Relaxed structures: GdVO4

The amount of Ge in GdVO4 was varied, by putting it in place of one V atom in cells of 36 and 24 atoms. In each cell the atoms and the lattice relaxed.

Ge substituting for V in GdVO4 (I41/amd), 16.7% Ge, spin-polarized, relaxed in PBE (VASP):
{"group": "I-4m2", "cell": {"a": 7.276, "c": 19.209}, "sites": [["Gd", "2b", 0, 0, 0.5], ["Gd", "2d", 0, 0.5, 0.75], ["Gd", "4e", 0, 0, 0.1667], ["Gd", "4f", 0, 0.5, 0.0834], ["Ge", "2a", 0, 0, 0], ["O", "8i", 0, 0.1822, 0.3911], ["O", "8i", 0, 0.1833, 0.7232], ["O", "8i", 0, 0.1841, 0.0605], ["O", "8i", 0, 0.3171, 0.1931], ["O", "8i", 0, 0.3174, 0.5262], ["O", "8i", 0, 0.3177, 0.8593], ["V", "2c", 0, 0.5, 0.25], ["V", "4e", 0, 0, 0.3337], ["V", "4f", 0, 0.5, 0.5833]]}
